Relaxed structures: GeAsSe

In a sheet of GeAsSe, one As atom in 12 was replaced by Si, P or Te. All runs used one cell of 36 atoms, in which the atoms and the in-plane lattice relaxed.

A sheet of GeAsSe, relaxed in r2SCAN:
36
Lattice="6.9275 -11.5598 0 6.9275 11.5598 0 0 0 16.4026" pbc="T T F"
Se 4.041 -3.853 6.473
Se 10.969 -3.853 6.473
Se 4.041 0 6.473
Se 10.969 0 6.473
Se 4.041 3.853 6.473
Se 10.969 3.853 6.473
As 7.504 -9.633 7.119
As 7.504 -5.78 7.119
As 7.504 -1.927 7.119
As 7.504 1.927 7.119
As 7.504 5.78 7.119
As 7.504 9.633 7.119
Ge 8.943 -7.707 7.718
Ge 8.943 -3.853 7.718
Ge 2.016 0 7.718
Ge 8.943 0 7.718
Ge 8.943 3.853 7.718
Ge 8.943 7.707 7.718
Ge 4.912 -7.707 8.685
Ge 4.912 -3.853 8.685
Ge 4.912 0 8.685
Ge 11.839 0 8.685
Ge 4.912 3.853 8.685
Ge 4.912 7.707 8.685
As 6.351 -9.633 9.284
As 6.351 -5.78 9.284
As 6.351 -1.927 9.284
As 6.351 1.927 9.284
As 6.351 5.78 9.284
As 6.351 9.633 9.284
Se 2.886 -3.853 9.93
Se 9.814 -3.853 9.93
Se 2.886 0 9.93
Se 9.814 0 9.93
Se 2.886 3.853 9.93
Se 9.814 3.853 9.93

A sheet of GeAsSe, relaxed in PBEsol:
36
Lattice="6.7098 -11.5117 0 6.7098 11.5117 0 0 0 16.4026" pbc="T T F"
Se 4.017 -3.837 6.492
Se 10.727 -3.837 6.492
Se 4.017 0 6.492
Se 10.727 0 6.492
Se 4.017 3.837 6.492
Se 10.727 3.837 6.492
As 7.179 -9.593 7.073
As 7.179 -5.756 7.073
As 7.179 -1.919 7.073
As 7.179 1.919 7.073
As 7.179 5.756 7.073
As 7.179 9.593 7.073
Ge 8.645 -7.674 7.654
Ge 8.645 -3.837 7.654
Ge 1.935 0 7.654
Ge 8.645 0 7.654
Ge 8.645 3.837 7.654
Ge 8.645 7.674 7.654
Ge 4.774 -7.674 8.749
Ge 4.774 -3.837 8.749
Ge 4.774 0 8.749
Ge 11.484 0 8.749
Ge 4.774 3.837 8.749
Ge 4.774 7.674 8.749
As 6.241 -9.593 9.329
As 6.241 -5.756 9.329
As 6.241 -1.919 9.329
As 6.241 1.919 9.329
As 6.241 5.756 9.329
As 6.241 9.593 9.329
Se 2.693 -3.837 9.911
Se 9.403 -3.837 9.911
Se 2.693 0 9.911
Se 9.403 0 9.911
Se 2.693 3.837 9.911
Se 9.403 3.837 9.911

Si substituting for As in a sheet of GeAsSe, 1 in 12, spin-polarized, relaxed in r2SCAN:
36
Lattice="6.9715 -11.4398 0 6.9715 11.4398 0 0 0 16.4026" pbc="T T F"
Se 4.055 -3.816 6.484
Se 11.026 -3.81 6.484
Se 4.03 -0.007 6.457
Se 11.033 0.006 6.482
Se 4.03 3.821 6.457
Se 11.033 3.807 6.482
Si 7.445 -9.533 7.035
As 7.569 -5.727 7.136
As 7.57 -1.917 7.131
As 7.567 1.907 7.117
As 7.57 5.73 7.131
As 7.569 9.541 7.136
Ge 8.944 -7.738 7.704
Ge 9.007 -3.835 7.748
Ge 9.014 -0.004 7.733
Ge 1.972 0.112 7.704
Ge 9.014 3.818 7.733
Ge 9.007 7.649 7.748
Ge 4.958 -7.656 8.696
Ge 4.953 -3.822 8.687
Ge 4.92 -0.005 8.652
Ge 11.93 0.029 8.696
Ge 4.92 3.818 8.652
Ge 4.953 7.635 8.687
As 6.43 -9.533 9.254
As 6.4 -5.727 9.287
As 6.39 -1.899 9.275
As 6.375 1.907 9.257
As 6.39 5.712 9.275
As 6.4 9.54 9.287
Se 2.933 -0.001 9.927
Se 9.893 -0.006 9.94
Se 2.933 3.815 9.927
Se 9.893 3.82 9.94
Se 2.937 -3.799 9.953
Se 9.909 -3.827 9.953

Si substituting for As in a sheet of GeAsSe, 1 in 12, spin-polarized, relaxed in PBEsol:
36
Lattice="6.7785 -11.3622 0 6.7785 11.3622 0 0 0 16.4026" pbc="T T F"
Se 4.038 -3.804 6.499
Se 10.816 -3.77 6.499
Se 3.987 -0.01 6.461
Se 10.845 0.022 6.508
Se 3.987 3.797 6.461
Se 10.845 3.765 6.508
Si 7.111 -9.468 7.015
As 7.274 -5.694 7.099
As 7.29 -1.905 7.08
As 7.291 1.894 7.062
As 7.29 5.692 7.08
As 7.274 9.481 7.099
Ge 8.668 -7.702 7.652
Ge 8.745 -3.815 7.69
Ge 8.762 -0.006 7.671
Ge 1.89 0.128 7.652
Ge 8.762 3.793 7.671
Ge 8.745 7.603 7.69
Ge 4.832 -3.798 8.745
Ge 4.793 -0.005 8.692
Ge 4.793 3.792 8.692
Ge 4.832 7.585 8.745
Ge 4.84 -7.605 8.771
Ge 11.619 0.03 8.771
As 6.338 -9.468 9.322
As 6.308 -5.686 9.337
As 6.293 -1.88 9.307
As 6.275 1.894 9.281
As 6.293 5.667 9.307
As 6.308 9.473 9.337
Se 2.764 -3.763 9.937
Se 9.543 -3.812 9.937
Se 2.763 0.007 9.909
Se 9.524 -0.011 9.926
Se 2.763 3.78 9.909
Se 9.524 3.798 9.926

P substituting for As in a sheet of GeAsSe, 1 in 12, relaxed in r2SCAN:
36
Lattice="6.9145 -11.5249 0 6.9145 11.5249 0 0 0 16.4026" pbc="T T F"
Se 10.951 -3.852 6.464
Se 4.036 -3.831 6.464
Se 4.001 0.023 6.485
Se 10.959 0.001 6.458
Se 4.001 3.819 6.485
Se 10.959 3.841 6.458
As 7.482 -5.801 7.122
As 7.487 -1.933 7.106
As 7.487 1.921 7.104
As 7.487 5.775 7.106
As 7.482 9.643 7.122
P 7.541 -9.604 7.244
Ge 8.923 -3.867 7.704
Ge 8.932 -0.005 7.699
Ge 8.932 3.847 7.699
Ge 8.923 7.708 7.704
Ge 8.908 -7.731 7.752
Ge 1.993 0.047 7.752
Ge 4.91 -7.686 8.669
Ge 4.898 -3.84 8.679
Ge 4.899 0.002 8.687
Ge 11.824 0.003 8.669
Ge 4.899 3.84 8.687
Ge 4.898 7.682 8.679
As 6.368 -9.604 9.275
As 6.334 -5.763 9.286
As 6.343 -1.921 9.275
As 6.349 1.921 9.277
As 6.343 5.762 9.275
As 6.334 9.605 9.286
Se 2.872 -3.838 9.919
Se 9.786 -3.846 9.919
Se 9.801 0.007 9.913
Se 9.801 3.834 9.913
Se 2.89 0.002 9.955
Se 2.89 3.839 9.955

P substituting for As in a sheet of GeAsSe, 1 in 12, relaxed in PBEsol:
36
Lattice="6.701 -11.4762 0 6.701 11.4762 0 0 0 16.4026" pbc="T T F"
Se 4.014 -3.815 6.483
Se 10.715 -3.836 6.483
Se 3.98 0.022 6.501
Se 10.721 0.004 6.477
Se 3.98 3.804 6.501
Se 10.721 3.821 6.477
As 7.161 -5.778 7.076
As 7.168 -1.925 7.062
As 7.168 1.913 7.061
As 7.168 5.75 7.062
As 7.161 9.603 7.076
P 7.231 -9.564 7.196
Ge 8.63 -3.851 7.641
Ge 8.639 -0.006 7.637
Ge 8.639 3.831 7.637
Ge 8.63 7.677 7.641
Ge 8.617 -7.697 7.688
Ge 1.916 0.046 7.688
Ge 4.774 -7.655 8.732
Ge 4.763 -3.824 8.743
Ge 4.766 0.002 8.749
Ge 11.475 0.004 8.732
Ge 4.766 3.823 8.749
Ge 4.763 7.649 8.743
As 6.259 -9.564 9.32
As 6.225 -5.739 9.332
As 6.235 -1.913 9.32
As 6.242 1.913 9.322
As 6.235 5.738 9.32
As 6.225 9.564 9.332
Se 2.679 -3.821 9.901
Se 9.38 -3.83 9.901
Se 2.699 0.002 9.937
Se 9.396 0.008 9.896
Se 2.699 3.824 9.937
Se 9.396 3.818 9.896

Te substituting for As in a sheet of GeAsSe, 1 in 12, relaxed in r2SCAN:
36
Lattice="6.8774 -11.6763 0 6.8774 11.6763 0 0 0 16.4026" pbc="T T F"
Se 4.055 -3.9 6.487
Se 10.932 -3.885 6.487
Se 4.146 -0.023 6.463
Se 10.917 -0.002 6.476
Se 4.146 3.915 6.463
Se 10.917 3.894 6.476
Te 7.402 -9.73 6.982
As 7.403 -5.753 7.088
As 7.407 -1.921 7.117
As 7.409 1.946 7.121
As 7.407 5.813 7.117
As 7.403 9.645 7.088
Ge 8.978 -7.576 7.655
Ge 8.876 -3.829 7.701
Ge 2.101 -0.208 7.655
Ge 8.86 0.012 7.701
Ge 8.86 3.88 7.701
Ge 8.876 7.721 7.701
Ge 4.845 -7.746 8.712
Ge 4.867 -3.879 8.727
Ge 4.903 0.009 8.735
Ge 11.722 -0.038 8.712
Ge 4.903 3.883 8.735
Ge 4.867 7.771 8.727
As 6.256 -9.73 9.316
As 6.331 -5.827 9.289
As 6.328 -1.946 9.316
As 6.343 1.946 9.324
As 6.328 5.838 9.316
As 6.331 9.719 9.289
Se 2.809 -3.905 9.94
Se 9.686 -3.879 9.94
Se 2.802 -0.016 9.905
Se 9.682 -0.005 9.941
Se 2.802 3.908 9.905
Se 9.682 3.897 9.941

Te substituting for As in a sheet of GeAsSe, 1 in 12, relaxed in PBEsol:
36
Lattice="6.6331 -11.6404 0 6.6331 11.6404 0 0 0 16.4026" pbc="T T F"
Se 4.032 -3.868 6.511
Se 10.665 -3.892 6.511
Se 4.119 -0.008 6.496
Se 10.644 -0.017 6.496
Se 4.119 3.888 6.496
Se 10.644 3.897 6.496
Te 7.057 -9.7 6.946
As 7.034 -5.74 7.042
As 7.034 9.62 7.042
As 7.038 -1.919 7.069
As 7.042 1.94 7.076
As 7.038 5.799 7.069
Ge 8.642 -7.549 7.584
Ge 8.541 -3.821 7.625
Ge 2.009 -0.211 7.584
Ge 8.523 0.009 7.625
Ge 8.523 3.871 7.625
Ge 8.541 7.701 7.625
Ge 4.693 -7.719 8.782
Ge 4.714 -3.863 8.801
Ge 4.75 0.012 8.813
Ge 11.326 -0.041 8.782
Ge 4.75 3.868 8.813
Ge 4.714 7.743 8.801
As 6.205 -5.808 9.336
As 6.205 9.688 9.336
As 6.136 -9.7 9.361
As 6.207 -1.939 9.363
As 6.225 1.94 9.374
As 6.207 5.819 9.363
Se 2.59 -3.896 9.913
Se 9.223 -3.864 9.913
Se 2.582 -0.02 9.875
Se 9.219 -0.004 9.913
Se 2.582 3.9 9.875
Se 9.219 3.884 9.913
